Relaxed structures: Sr3Sn2GeF18

In Sr3Sn2GeF18, every Sr atom was replaced by Ca or Ba. Each began in the structure of Sr3Sn2GeF18, and the atoms and the lattice relaxed within its symmetry.

Sr3Sn2GeF18 (R32), relaxed in r2SCAN (VASP):
{"group": "R32", "cell": {"a": 9.291, "c": 15.637}, "sites": [["F", "18f", 0.0598, 0.1906, 0.7417], ["F", "18f", 0.0625, 0.8649, 0.4071], ["F", "18f", 0.0894, 0.9072, 0.068], ["Ge", "3a", 0, 0, 0], ["Sn", "6c", 0, 0, 0.3362], ["Sr", "9e", 0, 0.6335, 0.5]]}

Ca3Sn2GeF18 (R32), relaxed in PBEsol (GPAW):
{"group": "R32", "cell": {"a": 9.041, "c": 14.985}, "sites": [["Ca", "9e", 0, 0.6496, 0.5], ["F", "18f", 0.0858, 0.8805, 0.4124], ["F", "18f", 0.0876, 0.8992, 0.0717], ["F", "18f", 0.0922, 0.2018, 0.7421], ["Ge", "3a", 0, 0, 0], ["Sn", "6c", 0, 0, 0.337]]}

Ba3Sn2GeF18 (R32), unstable to distortion according to a learned potential, relaxed in PBEsol (GPAW):
{"group": "R32", "cell": {"a": 9.595, "c": 15.876}, "sites": [["Ba", "9e", 0, 0.6176, 0.5], ["F", "18f", 0.0106, 0.1672, 0.7485], ["F", "18f", 0.0164, 0.8378, 0.3983], ["F", "18f", 0.0835, 0.1775, 0.0668], ["Ge", "3a", 0, 0, 0], ["Sn", "6c", 0, 0, 0.3304]]}

Ca3Sn2GeF18 (R32), held on the lattice of Sr3Sn2GeF18, relaxed in r2SCAN (VASP):
{"group": "R32", "cell": {"a": 9.289, "c": 15.631}, "sites": [["Ca", "9e", 0, 0.6529, 0.5], ["F", "18f", 0.0756, 0.8774, 0.4106], ["F", "18f", 0.0785, 0.8965, 0.0696], ["F", "18f", 0.0945, 0.8981, 0.7413], ["Ge", "3a", 0, 0, 0], ["Sn", "6c", 0, 0, 0.3361]]}

Ca3Sn2GeF18 (R32), held on the lattice of Sr3Sn2GeF18, relaxed in PBEsol (GPAW):
{"group": "R32", "cell": {"a": 9.374, "c": 15.532}, "sites": [["Ca", "9e", 0, 0.6549, 0.5], ["F", "18f", 0.0734, 0.8774, 0.4108], ["F", "18f", 0.0771, 0.8957, 0.0704], ["F", "18f", 0.0889, 0.8943, 0.742], ["Ge", "3a", 0, 0, 0], ["Sn", "6c", 0, 0, 0.3357]]}
